Computed properties of WMoSe6 (P21)

This crystal was derived from WMoO6 (P21; itself made from WO3 by substitution) by replacing O by Se.

Structure relaxed by PBEsol in the program VASP. Also run on that structure: r2SCAN (VASP).

Computing times, on virtual CPUs of a shared Intel Xeon server
Method | k-points | One run
PBEsol (VASP) | 7×4×4 | 3.5 min on 12 CPUs
r2SCAN (VASP) | 7×4×4 | 4.8 min on 12 CPUs
One run is the wall time to compute the 16-atom cell from scratch, at fixed geometry with those k-points, plus any analysis of its bands, orbitals and charges, which differs between methods.

An atom moved by 1.0 Å as the cell relaxed, so its bonds may not be those that it was built with. A machine-learned potential finds that this structure, once disturbed, distorts and gains at least 106 meV per atom. The density of states is a broadened average over interpolated bands, and can be 20% or more from the value at the Fermi level itself.

data_WMoSe6
_symmetry_space_group_name_H-M 'P21'
_symmetry_Int_Tables_number 4
_cell_length_a 4.854
_cell_length_b 9.027
_cell_length_c 9.038
_cell_angle_alpha 90
_cell_angle_beta 92.43
_cell_angle_gamma 90
loop_
_atom_site_label
_atom_site_fract_x
_atom_site_fract_y
_atom_site_fract_z
Se1 0.4981 0.1744 0.4685
Se2 0.4606 0.7638 0.0108
Se3 0.0453 0.1532 0.247
Se4 0.0121 0.3689 0.742
Se5 0.0248 0.0049 0.6094
Se6 0.0115 0.5092 0.1094
Mo1 0.0325 0.7665 0.5011
W1 0.0625 0.2591 0.9996

Method | Formation energy (eV/atom) | Volume per atom (Å³) | Density of states within 0.4 eV of E_F (states/eV per atom)
PBEsol | −0.048 | 24.73 | 0.42
r2SCAN | n/a | n/a | 0.37

It has no band gap in PBEsol, and the states at the Fermi level are mainly Se p and Mo d. The machine-learned potential PET-OMAD-S has no result, as it relaxes the crystal to another structure.